Relaxed structures: Cd2Zn2S3Se

In Cd2Zn2S3Se, one Cd atom in 8 (next to 4 S) was replaced by Al or Ga. All runs used one cell of 32 atoms, in which the atoms and the lattice relaxed.

Cd2Zn2S3Se (Cm), relaxed in PBEsol (Quantum ESPRESSO):
{"group": "Cm", "cell": {"a": 14.856, "b": 3.986, "c": 6.905, "beta": 117.7}, "sites": [["Cd", "2a", 0.0025, 0.5, 0.8343], ["Cd", "2a", 0.4969, 0.5, 0.3317], ["S", "2a", 0.0704, 0.5, 0.2383], ["S", "2a", 0.0745, 0, 0.74], ["S", "2a", 0.3043, 0.5, 0.1383], ["Se", "2a", 0.3049, 0, 0.6377], ["Zn", "2a", 0.2464, 0.5, 0.4037], ["Zn", "2a", 0.2501, 0, 0.926]]}

Cd2Zn2S3Se (Cm), relaxed in r2SCAN (VASP):
{"group": "Cm", "cell": {"a": 14.984, "b": 4.023, "c": 6.963, "beta": 117.67}, "sites": [["Cd", "2a", 0.0027, 0.5, 0.8361], ["Cd", "2a", 0.4968, 0.5, 0.3316], ["S", "2a", 0.0712, 0.5, 0.24], ["S", "2a", 0.0742, 0, 0.7402], ["S", "2a", 0.3039, 0.5, 0.137], ["Se", "2a", 0.305, 0, 0.6374], ["Zn", "2a", 0.247, 0.5, 0.4039], ["Zn", "2a", 0.249, 0, 0.9237]]}

Al substituting for Cd (next to 4 S) in Cd2Zn2S3Se (Cm), 1 in 8, relaxed in PBEsol (Quantum ESPRESSO):
32
Lattice="-3.2281 -3.9896 6.0986 3.2281 -3.9896 -6.0986 11.5854 -3.9896 6.1102" pbc="T T T"
Se 5.678 -3.986 -2.214
S 9.351 -5.984 -1.764
S 1.976 -3.956 -1.558
Cd 0.649 -5.984 -0.997
Zn 3.987 -3.993 -0.422
S 11.423 -7.969 0.836
S 4.047 -5.984 0.856
S 4.275 -1.995 0.96
S 0.304 -1.995 1.44
S 7.562 -8.121 1.491
S 0.239 -5.984 1.452
S 7.562 -3.848 1.491
Cd 13.686 -7.999 2.042
Cd 6.265 -5.984 2.039
Zn 9.74 -8.018 2.472
Zn 2.312 -5.984 2.454
Zn 2.377 -1.995 2.475
Se 9.804 -5.984 3.844
Se 9.902 -9.974 3.914
Se 2.45 -3.994 3.884
S 6.123 -5.984 4.528
S -1.252 -4.024 4.541
Cd 4.74 -7.97 5.078
Cd 12.107 -5.984 5.066
Cd 4.74 -3.998 5.078
Zn 8.141 -9.974 5.63
Zn 8.137 -5.984 5.674
Zn 0.759 -3.986 5.676
S 8.195 -7.99 6.935
Cd 10.458 -7.96 8.14
Al 3.119 -5.984 8.155
Zn 6.512 -7.94 8.57

Ga substituting for Cd (next to 4 S) in Cd2Zn2S3Se (Cm), 1 in 8, relaxed in PBEsol (Quantum ESPRESSO):
32
Lattice="-3.2184 -3.9742 6.0937 3.2184 -3.9742 -6.0937 11.6551 -3.9742 6.1604" pbc="T T T"
Se 5.702 -3.977 -2.187
S 9.394 -5.961 -1.619
S 1.957 -3.967 -1.578
Cd 0.587 -5.961 -1.005
Cd 0.555 -1.987 -1.028
Zn 3.962 -3.969 -0.43
S 11.506 -7.95 0.899
S 4.084 -5.961 0.863
S 4.149 -1.987 0.895
S 0.301 -1.987 1.445
S 7.67 -8.028 1.509
S 0.279 -5.961 1.46
S 7.67 -3.894 1.509
Cd 6.316 -5.961 2.048
Cd 13.758 -7.96 2.084
Zn 9.793 -7.959 2.511
Zn 2.359 -5.961 2.473
Zn 2.378 -1.987 2.466
Se 9.9 -5.961 3.927
Se 2.483 -3.972 3.906
Se 9.924 -9.935 3.956
S 6.173 -5.961 4.545
S -1.261 -3.981 4.516
Cd 4.78 -7.944 5.111
Cd 4.78 -3.979 5.111
Zn 8.171 -9.935 5.703
Zn 8.181 -5.961 5.7
Zn 0.744 -3.979 5.664
S 8.288 -7.947 6.993
Cd 10.539 -7.937 8.177
Ga 3.13 -5.961 8.178
Zn 6.575 -7.938 8.605

Ga substituting for Cd (next to 4 S) in Cd2Zn2S3Se (Cm), 1 in 8, relaxed in r2SCAN (VASP):
32
Lattice="-3.2405 -4.0056 6.1424 3.2405 -4.0056 -6.1424 11.7653 -4.0056 6.2256" pbc="T T T"
Se 5.762 -4.008 -2.207
S 9.482 -6.008 -1.611
S 1.97 -4.001 -1.6
Cd 0.588 -6.008 -1.013
Cd 0.566 -2.003 -1.032
Zn 3.987 -3.997 -0.454
S 11.603 -8.014 0.927
S 4.126 -6.008 0.856
S 4.164 -2.003 0.878
S 7.748 -8.097 1.545
S 0.299 -6.008 1.475
S 7.748 -3.92 1.545
S 0.314 -2.003 1.462
Cd 13.886 -8.021 2.106
Cd 6.376 -6.008 2.068
Zn 2.398 -6.008 2.489
Zn 2.408 -2.003 2.484
Zn 9.879 -8.021 2.559
Se 2.521 -4.003 3.935
Se 10.013 -10.014 4.012
Se 9.993 -6.008 3.985
S -1.27 -4.01 4.542
S 6.231 -6.008 4.592
Cd 4.829 -8.009 5.173
Cd 4.829 -4.008 5.173
Zn 0.746 -4.014 5.688
Zn 8.238 -10.014 5.771
Zn 8.243 -6.008 5.76
S 8.362 -8.008 7.069
Cd 10.646 -8.001 8.248
Ga 3.157 -6.008 8.257
Zn 6.638 -8.002 8.701
